Relaxed structures: K4PtNiH4

A uniaxial stress strained K4PtNiH4 along [110]. Positive strain is tensile. The atoms and the rest of the lattice relaxed, so that the only stress is the imposed one.

K4PtNiH4 (P4/mmm), -1% uniaxial strain along [110], relaxed in PBEsol (VASP):
{"group": "Cmmm", "cell": {"a": 5.634, "b": 5.7, "c": 11.999}, "sites": [["H", "4k", 0, 0, 0.1304], ["H", "4l", 0, 0.5, 0.3611], ["K", "4k", 0, 0, 0.3661], ["K", "4l", 0, 0.5, 0.1349], ["Ni", "2a", 0, 0, 0], ["Pt", "2c", 0, 0.5, 0.5]]}

K4PtNiH4 (P4/mmm), -2% uniaxial strain along [110], relaxed in PBEsol (VASP):
{"group": "Cmmm", "cell": {"a": 5.577, "b": 5.709, "c": 12.022}, "sites": [["H", "4k", 0, 0, 0.1302], ["H", "4l", 0, 0.5, 0.3613], ["K", "4k", 0, 0, 0.3659], ["K", "4l", 0, 0.5, 0.1349], ["Ni", "2a", 0, 0, 0], ["Pt", "2c", 0, 0.5, 0.5]]}

K4PtNiH4 (P4/mmm), -3% uniaxial strain along [110], relaxed in PBEsol (VASP):
{"group": "Cmmm", "cell": {"a": 5.52, "b": 5.717, "c": 12.046}, "sites": [["H", "4k", 0, 0, 0.1299], ["H", "4l", 0, 0.5, 0.3616], ["K", "4k", 0, 0, 0.3658], ["K", "4l", 0, 0.5, 0.1348], ["Ni", "2a", 0, 0, 0], ["Pt", "2c", 0, 0.5, 0.5]]}

K4PtNiH4 (P4/mmm), -3% uniaxial strain along [110], other dimensions held, relaxed in PBEsol (VASP):
{"group": "Cmmm", "cell": {"a": 5.52, "b": 5.691, "c": 11.976}, "sites": [["H", "4k", 0, 0, 0.1306], ["H", "4l", 0, 0.5, 0.3608], ["K", "4k", 0, 0, 0.3652], ["K", "4l", 0, 0.5, 0.1351], ["Ni", "2a", 0, 0, 0], ["Pt", "2c", 0, 0.5, 0.5]]}
